Relaxed structures: Sn2GeSiO8

Biaxial strain was applied to Sn2GeSiO8 in the (001) plane. Positive strain is tensile. Indices refer to the conventional cell of the ordered crystal (Pm). The atoms and the rest of the lattice relaxed, so that the only stress is the imposed one.

Sn2GeSiO8 (Pm), -1.5% biaxial strain in the (001) plane, relaxed in PBEsol (VASP):
{"group": "Pm", "cell": {"a": 4.436, "b": 2.97, "c": 9.328, "beta": 90.45}, "sites": [["Ge", "1a", 0.0012, 0, 0.5178], ["O", "1a", 0.2776, 0, 0.3626], ["O", "1a", 0.3169, 0, 0.8213], ["O", "1a", 0.6931, 0, 0.6572], ["O", "1a", 0.7152, 0, 0.16], ["O", "1b", 0.2123, 0.5, 0.0834], ["O", "1b", 0.2144, 0.5, 0.6055], ["O", "1b", 0.765, 0.5, 0.881], ["O", "1b", 0.812, 0.5, 0.4284], ["Si", "1b", 0.4988, 0.5, 0.7395], ["Sn", "1a", 0.9952, 0, 0.9815], ["Sn", "1b", 0.4982, 0.5, 0.2616]]}

Sn2GeSiO8 (Pm), -0.75% biaxial strain in the (001) plane, relaxed in PBEsol (VASP):
{"group": "Pm", "cell": {"a": 4.469, "b": 2.993, "c": 9.249, "beta": 90.46}, "sites": [["Ge", "1a", 0.0018, 0, 0.5176], ["O", "1a", 0.2819, 0, 0.3641], ["O", "1a", 0.321, 0, 0.8231], ["O", "1a", 0.691, 0, 0.6556], ["O", "1a", 0.7088, 0, 0.1582], ["O", "1b", 0.2057, 0.5, 0.0854], ["O", "1b", 0.2125, 0.5, 0.6071], ["O", "1b", 0.7682, 0.5, 0.8798], ["O", "1b", 0.8169, 0.5, 0.4266], ["Si", "1b", 0.4992, 0.5, 0.7395], ["Sn", "1a", 0.9949, 0, 0.9815], ["Sn", "1b", 0.498, 0.5, 0.2617]]}

Sn2GeSiO8 (Pm), +0.75% biaxial strain in the (001) plane, relaxed in PBEsol (VASP):
{"group": "Pm", "cell": {"a": 4.537, "b": 3.038, "c": 9.089, "beta": 90.47}, "sites": [["Ge", "1a", 0.003, 0, 0.5172], ["O", "1a", 0.2885, 0, 0.3665], ["O", "1a", 0.328, 0, 0.8263], ["O", "1a", 0.6882, 0, 0.6526], ["O", "1a", 0.6977, 0, 0.155], ["O", "1b", 0.1943, 0.5, 0.0888], ["O", "1b", 0.21, 0.5, 0.6096], ["O", "1b", 0.7731, 0.5, 0.8779], ["O", "1b", 0.8253, 0.5, 0.4231], ["Si", "1b", 0.5001, 0.5, 0.7398], ["Sn", "1a", 0.9943, 0, 0.9815], ["Sn", "1b", 0.4975, 0.5, 0.2617]]}

Sn2GeSiO8 (Pm), +1.5% biaxial strain in the (001) plane, relaxed in PBEsol (VASP):
{"group": "Pm", "cell": {"a": 4.571, "b": 3.06, "c": 9.01, "beta": 90.48}, "sites": [["Ge", "1a", 0.0034, 0, 0.517], ["O", "1a", 0.2911, 0, 0.3674], ["O", "1a", 0.3312, 0, 0.8279], ["O", "1a", 0.6872, 0, 0.6514], ["O", "1a", 0.6927, 0, 0.1534], ["O", "1b", 0.1893, 0.5, 0.0904], ["O", "1b", 0.2092, 0.5, 0.6108], ["O", "1b", 0.7752, 0.5, 0.8771], ["O", "1b", 0.8288, 0.5, 0.4216], ["Si", "1b", 0.5005, 0.5, 0.74], ["Sn", "1a", 0.9941, 0, 0.9815], ["Sn", "1b", 0.4973, 0.5, 0.2617]]}

Sn2GeSiO8 (Pm), +1.5% biaxial strain in the (001) plane, other dimensions held, relaxed in PBEsol (VASP):
{"group": "Pm", "cell": {"a": 4.571, "b": 3.06, "c": 9.169, "beta": 90.47}, "sites": [["Ge", "1a", 0.0034, 0, 0.5172], ["O", "1a", 0.2895, 0, 0.3661], ["O", "1a", 0.3282, 0, 0.8259], ["O", "1a", 0.6893, 0, 0.6531], ["O", "1a", 0.6955, 0, 0.1553], ["O", "1b", 0.1917, 0.5, 0.0885], ["O", "1b", 0.2115, 0.5, 0.6095], ["O", "1b", 0.7729, 0.5, 0.8781], ["O", "1b", 0.8265, 0.5, 0.4235], ["Si", "1b", 0.5004, 0.5, 0.7398], ["Sn", "1a", 0.9939, 0, 0.9813], ["Sn", "1b", 0.4973, 0.5, 0.2617]]}
